Monoclinic Nb2WVO8 from first principles

The starting structure is that of NbO2 (P4_2/mnm), with 1/4 of the Nb replaced by V and 1/4 of the Nb replaced by W in one ordered arrangement.

The geometry is from LDA (420 eV cutoff) under symmetry constraints.

Computing times, on virtual CPUs of a shared Intel Xeon (Granite Rapids) server
Method | k-points | One run
LDA | 7×11×3 | 69 s on 6 CPUs
HSE06 | 4×6×2 | 3.6 min on 4 CPUs
One run is the wall time to compute the 12-atom cell from scratch, at fixed geometry with those k-points, plus any analysis of its bands, orbitals and charges, which differs between methods.

The density of states is a broadened average over interpolated bands, and can be 20% or more from the value at the Fermi level itself. LDA often misses the gap of magnetic compounds like this one. Bulk Nb2WVO8 was computed with parallel spins. At its relaxed geometry under LDA, the lower of two antiparallel starts ends within 15 meV per magnetic atom, so the true order is left open. A review of the runs doubts the density of states, as the cell's symmetry or starting geometry may have kept it from a lower structure.

data_Nb2WVO8
_symmetry_space_group_name_H-M 'P2/m'
_symmetry_Int_Tables_number 10
_cell_length_a 4.791
_cell_length_b 2.814
_cell_length_c 9.585
_cell_angle_alpha 90
_cell_angle_beta 90.23
_cell_angle_gamma 90
loop_
_atom_site_label
_atom_site_fract_x
_atom_site_fract_y
_atom_site_fract_z
O1 0.2802 0 0.3559
O2 0.1934 0.5 0.0986
O3 0.7136 0 0.1395
O4 0.215 0.5 0.6044
V1 0 0 0
Nb1 0.4909 0.5 0.2385
W1 0 0 0.5

At 0 K, the machine-learned potential MACE-MPA-0 finds it unstable, with imaginary vibration at the zone centre (down to 111i cm⁻¹).

Method | Formation energy (eV/atom) | Density of states within 0.4 eV of E_F (states/eV per atom)
LDA | −2.678 | 0.51

r2SCAN in a DFT program has no result, as its electronic state failed the program's own checks.